Relaxed structures: Ni4SiGe3

Superlattices of Ni4SiGe3 and Co4SiGe3 were built with (010) interfaces. Each has n planes of Ni and then n of Co, and n was varied. Indices refer to the conventional cell of the ordered crystal (Pm). Each stands free: its atoms and lattice relaxed, so the two kinds of layer share one in-plane lattice. The two pure crystals are given unstrained, in the same structure.

Co2Ni2SiGe3 (Pm), 1 + 1 superlattice, relaxed in PBE (GPAW):
{"group": "Pm", "cell": {"a": 5.293, "b": 3.365, "c": 5.9, "beta": 90.01}, "sites": [["Co", "1a", 0.4974, 0, 0.6909], ["Co", "1a", 0.9921, 0, 0.7988], ["Ge", "1a", 0.3092, 0, 0.0763], ["Ge", "1b", 0.1895, 0.5, 0.5833], ["Ge", "1b", 0.6911, 0.5, 0.9111], ["Ni", "1b", 0.5134, 0.5, 0.312], ["Ni", "1b", 0.9968, 0.5, 0.1998], ["Si", "1a", 0.8106, 0, 0.4277]]}
